Relaxed structures: Ge3N4

Hydrostatic pressure was applied to Ge3N4. The atoms and the lattice relaxed at each pressure.

Ge3N4 (Fd-3m), relaxed in TM (VASP):
{"group": "Fd-3m", "origin": 2, "cell": {"a": 8.238}, "sites": [["Ge", "8b", 0.125, 0.125, 0.625], ["Ge", "16c", 0, 0, 0], ["N", "32e", 0.008, 0.008, 0.242]]}

Ge3N4 (Fd-3m), relaxed in r2SCAN+D3(BJ) (our DFT code):
{"group": "Fd-3m", "origin": 2, "cell": {"a": 8.191}, "sites": [["Ge", "8a", 0.125, 0.125, 0.125], ["Ge", "16d", 0, 0, 0.5], ["N", "32e", 0.008, 0.008, 0.742]]}

Ge3N4 (Fd-3m), at 2.5 GPa, relaxed in r2SCAN (our DFT code):
{"group": "Fd-3m", "origin": 2, "cell": {"a": 8.188}, "sites": [["Ge", "8a", 0.125, 0.125, 0.125], ["Ge", "16d", 0, 0, 0.5], ["N", "32e", 0.008, 0.008, 0.742]]}

Ge3N4 (Fd-3m), at 2.5 GPa, relaxed in PBEsol (our DFT code):
{"group": "Fd-3m", "origin": 2, "cell": {"a": 8.203}, "sites": [["Ge", "8b", 0.125, 0.125, 0.625], ["Ge", "16c", 0, 0, 0], ["N", "32e", 0.008, 0.008, 0.242]]}

Ge3N4 (Fd-3m), at 2.5 GPa, relaxed in TM (VASP):
{"group": "Fd-3m", "origin": 2, "cell": {"a": 8.212}, "sites": [["Ge", "8b", 0.125, 0.125, 0.625], ["Ge", "16c", 0, 0, 0], ["N", "32e", 0.0079, 0.0079, 0.2421]]}

Ge3N4 (Fd-3m), at 5 GPa, relaxed in r2SCAN (our DFT code):
{"group": "Fd-3m", "origin": 2, "cell": {"a": 8.163}, "sites": [["Ge", "8b", 0.125, 0.125, 0.625], ["Ge", "16c", 0, 0, 0], ["N", "32e", 0.0079, 0.0079, 0.2421]]}

Ge3N4 (Fd-3m), at 5 GPa, relaxed in PBEsol (our DFT code):
{"group": "Fd-3m", "origin": 2, "cell": {"a": 8.176}, "sites": [["Ge", "8b", 0.125, 0.125, 0.625], ["Ge", "16c", 0, 0, 0], ["N", "32e", 0.0079, 0.0079, 0.2421]]}

Ge3N4 (Fd-3m), at 5 GPa, relaxed in TM (VASP):
{"group": "Fd-3m", "origin": 2, "cell": {"a": 8.184}, "sites": [["Ge", "8b", 0.125, 0.125, 0.625], ["Ge", "16c", 0, 0, 0], ["N", "32e", 0.0078, 0.0078, 0.2422]]}

Ge3N4 (Fd-3m), at 10 GPa, relaxed in r2SCAN (our DFT code):
{"group": "Fd-3m", "origin": 2, "cell": {"a": 8.114}, "sites": [["Ge", "8a", 0.125, 0.125, 0.125], ["Ge", "16d", 0, 0, 0.5], ["N", "32e", 0.0078, 0.0078, 0.7422]]}

Ge3N4 (Fd-3m), at 10 GPa, relaxed in PBEsol (our DFT code):
{"group": "Fd-3m", "origin": 2, "cell": {"a": 8.125}, "sites": [["Ge", "8b", 0.125, 0.125, 0.625], ["Ge", "16c", 0, 0, 0], ["N", "32e", 0.0078, 0.0078, 0.2422]]}

Ge3N4 (Fd-3m), at 10 GPa, relaxed in TM (VASP):
{"group": "Fd-3m", "origin": 2, "cell": {"a": 8.136}, "sites": [["Ge", "8b", 0.125, 0.125, 0.625], ["Ge", "16c", 0, 0, 0], ["N", "32e", 0.0077, 0.0077, 0.2423]]}

Ge3N4 (Fd-3m), at 10 GPa, relaxed in r2SCAN+D3(BJ) (our DFT code):
{"group": "Fd-3m", "origin": 2, "cell": {"a": 8.092}, "sites": [["Ge", "8b", 0.125, 0.125, 0.625], ["Ge", "16c", 0, 0, 0], ["N", "32e", 0.0077, 0.0077, 0.2423]]}
